Relaxed structures: InGa3As3Sb

Shear strain was applied to InGa3As3Sb between [010] and [100]. The strain is the decrease of the right angle between them, in hundredths of a radian. Indices refer to the conventional cell of the ordered crystal (Amm2). Only the atoms relaxed in the strained cells.

InGa3As3Sb (Amm2), +1.5% shear strain between [010] and [100], relaxed in PBEsol (GPAW):
{"group": "C2", "cell": {"a": 8.346, "b": 11.796, "c": 4.165, "beta": 90.86}, "sites": [["As", "2a", 0, 0.6343, 0], ["As", "4c", 0.242, 0.8709, 0.5008], ["Ga", "2b", 0, 0.9908, 0.5], ["Ga", "4c", 0.2416, 0.7539, 0.0008], ["In", "2b", 0, 0.5004, 0.5], ["Sb", "2a", 0, 0.125, 0]]}

InGa3As3Sb (Amm2), +3% shear strain between [010] and [100], relaxed in PBEsol (GPAW):
{"group": "C2", "cell": {"a": 8.347, "b": 11.796, "c": 4.165, "beta": 91.72}, "sites": [["As", "2a", 0, 0.6342, 0], ["As", "4c", 0.242, 0.8709, 0.502], ["Ga", "2b", 0, 0.9909, 0.5], ["Ga", "4c", 0.2415, 0.7539, 0.0019], ["In", "2b", 0, 0.5003, 0.5], ["Sb", "2a", 0, 0.125, 0]]}

InGa3As3Sb (Amm2), +4.5% shear strain between [010] and [100], relaxed in PBEsol (GPAW):
{"group": "C2", "cell": {"a": 8.348, "b": 11.796, "c": 4.166, "beta": 92.58}, "sites": [["As", "2a", 0, 0.6342, 0], ["As", "4c", 0.242, 0.8708, 0.5033], ["Ga", "2b", 0, 0.9909, 0.5], ["Ga", "4c", 0.2415, 0.7539, 0.0031], ["In", "2b", 0, 0.5003, 0.5], ["Sb", "2a", 0, 0.1251, 0]]}
